Relaxed structures: TaNb3Se6

Biaxial strain was applied to TaNb3Se6 in the (001) plane. Positive strain is tensile. Indices refer to the conventional cell of the ordered crystal (Pm). The atoms and the rest of the lattice relaxed, so that the only stress is the imposed one.

TaNb3Se6 (Pm), relaxed in PBEsol (VASP):
{"group": "Pm", "cell": {"a": 6.507, "b": 3.373, "c": 9.128, "beta": 103.64}, "sites": [["Nb", "1a", 0.686, 0, 0.998], ["Nb", "1a", 0.887, 0, 0.3637], ["Nb", "1b", 0.1134, 0.5, 0.6355], ["Se", "1a", 0.0227, 0, 0.8439], ["Se", "1a", 0.2756, 0, 0.4846], ["Se", "1a", 0.4772, 0, 0.2059], ["Se", "1b", 0.5195, 0.5, 0.7943], ["Se", "1b", 0.7247, 0.5, 0.5153], ["Se", "1b", 0.9793, 0.5, 0.1568], ["Ta", "1b", 0.3145, 0.5, 0.002]]}

TaNb3Se6 (Pm), -1% biaxial strain in the (001) plane, relaxed in PBEsol (VASP):
{"group": "Pm", "cell": {"a": 6.442, "b": 3.339, "c": 9.195, "beta": 103.34}, "sites": [["Nb", "1a", 0.6871, 0, 0.9979], ["Nb", "1a", 0.8876, 0, 0.3638], ["Nb", "1b", 0.1128, 0.5, 0.6355], ["Se", "1a", 0.0205, 0, 0.8429], ["Se", "1a", 0.2782, 0, 0.4848], ["Se", "1a", 0.4777, 0, 0.2056], ["Se", "1b", 0.5192, 0.5, 0.7946], ["Se", "1b", 0.7221, 0.5, 0.5151], ["Se", "1b", 0.9814, 0.5, 0.1578], ["Ta", "1b", 0.3133, 0.5, 0.0021]]}

TaNb3Se6 (Pm), +1% biaxial strain in the (001) plane, relaxed in PBEsol (VASP):
{"group": "Pm", "cell": {"a": 6.572, "b": 3.406, "c": 9.068, "beta": 103.91}, "sites": [["Nb", "1a", 0.6847, 0, 0.998], ["Nb", "1a", 0.8864, 0, 0.3636], ["Nb", "1b", 0.114, 0.5, 0.6356], ["Se", "1a", 0.0253, 0, 0.8449], ["Se", "1a", 0.2728, 0, 0.4843], ["Se", "1a", 0.477, 0, 0.2062], ["Se", "1b", 0.5195, 0.5, 0.794], ["Se", "1b", 0.7276, 0.5, 0.5156], ["Se", "1b", 0.9769, 0.5, 0.1558], ["Ta", "1b", 0.3157, 0.5, 0.002]]}

TaNb3Se6 (Pm), +2% biaxial strain in the (001) plane, relaxed in PBEsol (VASP):
{"group": "Pm", "cell": {"a": 6.637, "b": 3.44, "c": 9.011, "beta": 104.2}, "sites": [["Nb", "1a", 0.6837, 0, 0.9981], ["Nb", "1a", 0.8857, 0, 0.3636], ["Nb", "1b", 0.1147, 0.5, 0.6355], ["Se", "1a", 0.0279, 0, 0.8458], ["Se", "1a", 0.27, 0, 0.4839], ["Se", "1a", 0.4769, 0, 0.2064], ["Se", "1b", 0.5193, 0.5, 0.7938], ["Se", "1b", 0.7303, 0.5, 0.5159], ["Se", "1b", 0.9746, 0.5, 0.1551], ["Ta", "1b", 0.3168, 0.5, 0.0019]]}

TaNb3Se6 (Pm), +2% biaxial strain in the (001) plane, other dimensions held, relaxed in PBEsol (VASP):
{"group": "Pm", "cell": {"a": 6.637, "b": 3.44, "c": 9.139, "beta": 103.91}, "sites": [["Nb", "1a", 0.6829, 0, 0.998], ["Nb", "1a", 0.886, 0, 0.3636], ["Nb", "1b", 0.1144, 0.5, 0.6354], ["Se", "1a", 0.0299, 0, 0.8458], ["Se", "1a", 0.2692, 0, 0.4846], ["Se", "1a", 0.477, 0, 0.2046], ["Se", "1b", 0.519, 0.5, 0.7955], ["Se", "1b", 0.7312, 0.5, 0.5152], ["Se", "1b", 0.9727, 0.5, 0.1552], ["Ta", "1b", 0.3176, 0.5, 0.002]]}
